Relaxed structures: Ta2VMnCo2

In Ta2VMnCo2, every Mn atom was replaced by Cr, Ni or Mo. Each began in the structure of Ta2VMnCo2, and the atoms and the lattice relaxed within its symmetry.

Ta2VMnCo2 (C2/m), spin-polarized, relaxed in optPBE-vdW (VASP):
{"group": "C2/m", "cell": {"a": 8.232, "b": 4.943, "c": 4.724, "beta": 123.03}, "sites": [["Co", "4e", 0.25, 0.25, 0], ["Mn", "2c", 0, 0, 0.5], ["Ta", "4i", 0.1287, 0.5, 0.3778], ["V", "2a", 0, 0, 0]]}

Ta2VCrCo2 (C2/m), relaxed in PBEsol (our DFT code):
{"group": "C2/m", "cell": {"a": 8.225, "b": 4.895, "c": 4.684, "beta": 123.75}, "sites": [["Co", "4e", 0.25, 0.25, 0], ["Cr", "2c", 0, 0, 0.5], ["Ta", "4i", 0.1284, 0.5, 0.3786], ["V", "2a", 0, 0, 0]]}

Ta2VCrCo2 (C2/m), relaxed in optPBE-vdW (VASP):
{"group": "C2/m", "cell": {"a": 8.322, "b": 4.959, "c": 4.743, "beta": 123.68}, "sites": [["Co", "4e", 0.25, 0.25, 0], ["Cr", "2c", 0, 0, 0.5], ["Ta", "4i", 0.1287, 0.5, 0.3786], ["V", "2a", 0, 0, 0]]}

Ta2VCrCo2 (C2/m), relaxed in r2SCAN+rVV10 (our DFT code):
{"group": "C2/m", "cell": {"a": 8.241, "b": 4.913, "c": 4.687, "beta": 123.72}, "sites": [["Co", "4e", 0.25, 0.25, 0], ["Cr", "2c", 0, 0, 0.5], ["Ta", "4i", 0.1284, 0.5, 0.3783], ["V", "2a", 0, 0, 0]]}

Ta2VCrCo2 (C2/m), relaxed in HSE06 (our DFT code):
{"group": "C2/m", "cell": {"a": 8.229, "b": 4.946, "c": 4.613, "beta": 122.85}, "sites": [["Co", "4e", 0.25, 0.25, 0], ["Cr", "2c", 0, 0, 0.5], ["Ta", "4i", 0.1293, 0.5, 0.3788], ["V", "2a", 0, 0, 0]]}

Ta2VCo2Ni (C2/m), relaxed in PBEsol (our DFT code):
{"group": "C2/m", "cell": {"a": 8.092, "b": 4.832, "c": 4.761, "beta": 124.23}, "sites": [["Co", "4e", 0.25, 0.25, 0], ["Ni", "2c", 0, 0, 0.5], ["Ta", "4i", 0.1256, 0.5, 0.3718], ["V", "2a", 0, 0, 0]]}

Ta2VCo2Ni (C2/m), relaxed in optPBE-vdW (VASP):
{"group": "C2/m", "cell": {"a": 8.189, "b": 4.901, "c": 4.826, "beta": 124.15}, "sites": [["Co", "4e", 0.25, 0.25, 0], ["Ni", "2c", 0, 0, 0.5], ["Ta", "4i", 0.1256, 0.5, 0.3717], ["V", "2a", 0, 0, 0]]}

Ta2VCo2Ni (C2/m), relaxed in r2SCAN+rVV10 (our DFT code):
{"group": "C2/m", "cell": {"a": 8.086, "b": 4.85, "c": 4.762, "beta": 124.07}, "sites": [["Co", "4e", 0.25, 0.25, 0], ["Ni", "2c", 0, 0, 0.5], ["Ta", "4i", 0.1253, 0.5, 0.3722], ["V", "2a", 0, 0, 0]]}

Ta2VCo2Ni (C2/m), relaxed in HSE06 (our DFT code):
{"group": "C2/m", "cell": {"a": 8.035, "b": 4.881, "c": 4.751, "beta": 123.64}, "sites": [["Co", "4e", 0.25, 0.25, 0], ["Ni", "2c", 0, 0, 0.5], ["Ta", "4i", 0.1237, 0.5, 0.3741], ["V", "2a", 0, 0, 0]]}

Ta2VCo2Mo (C2/m), relaxed in PBEsol (our DFT code):
{"group": "C2/m", "cell": {"a": 8.386, "b": 4.963, "c": 4.823, "beta": 123.93}, "sites": [["Co", "4e", 0.25, 0.25, 0], ["Mo", "2c", 0, 0, 0.5], ["Ta", "4i", 0.1265, 0.5, 0.3748], ["V", "2a", 0, 0, 0]]}

Ta2VCo2Mo (C2/m), relaxed in optPBE-vdW (VASP):
{"group": "C2/m", "cell": {"a": 8.485, "b": 5.027, "c": 4.89, "beta": 123.88}, "sites": [["Co", "4e", 0.25, 0.25, 0], ["Mo", "2c", 0, 0, 0.5], ["Ta", "4i", 0.1266, 0.5, 0.3747], ["V", "2a", 0, 0, 0]]}

Ta2VCo2Mo (C2/m), relaxed in r2SCAN+rVV10 (our DFT code):
{"group": "C2/m", "cell": {"a": 8.415, "b": 4.982, "c": 4.824, "beta": 123.92}, "sites": [["Co", "4e", 0.25, 0.25, 0], ["Mo", "2c", 0, 0, 0.5], ["Ta", "4i", 0.1264, 0.5, 0.3745], ["V", "2a", 0, 0, 0]]}

Ta2VCo2Mo (C2/m), relaxed in HSE06 (our DFT code):
{"group": "C2/m", "cell": {"a": 8.438, "b": 5.01, "c": 4.752, "beta": 123.39}, "sites": [["Co", "4e", 0.25, 0.25, 0], ["Mo", "2c", 0, 0, 0.5], ["Ta", "4i", 0.1277, 0.5, 0.374], ["V", "2a", 0, 0, 0]]}
